Relaxed structures: Pd

In pure Pd, a fraction x of the Pd atoms was replaced by Cu. Every composition used one cell of 4 atoms, and the atoms and the lattice relaxed.

CuPd3 (Pm-3m), relaxed in PBEsol (VASP):
{"group": "Pm-3m", "cell": {"a": 3.809}, "sites": [["Cu", "1a", 0, 0, 0], ["Pd", "3c", 0, 0.5, 0.5]]}

CuPd (P4/mmm), relaxed in PBEsol (VASP):
{"group": "P4/mmm", "cell": {"a": 2.965, "c": 2.958}, "sites": [["Cu", "1a", 0, 0, 0], ["Pd", "1d", 0.5, 0.5, 0.5]]}

CuPd (P4/mmm), relaxed in LDA (Quantum ESPRESSO):
{"group": "P4/mmm", "cell": {"a": 2.933, "c": 2.926}, "sites": [["Cu", "1a", 0, 0, 0], ["Pd", "1d", 0.5, 0.5, 0.5]]}
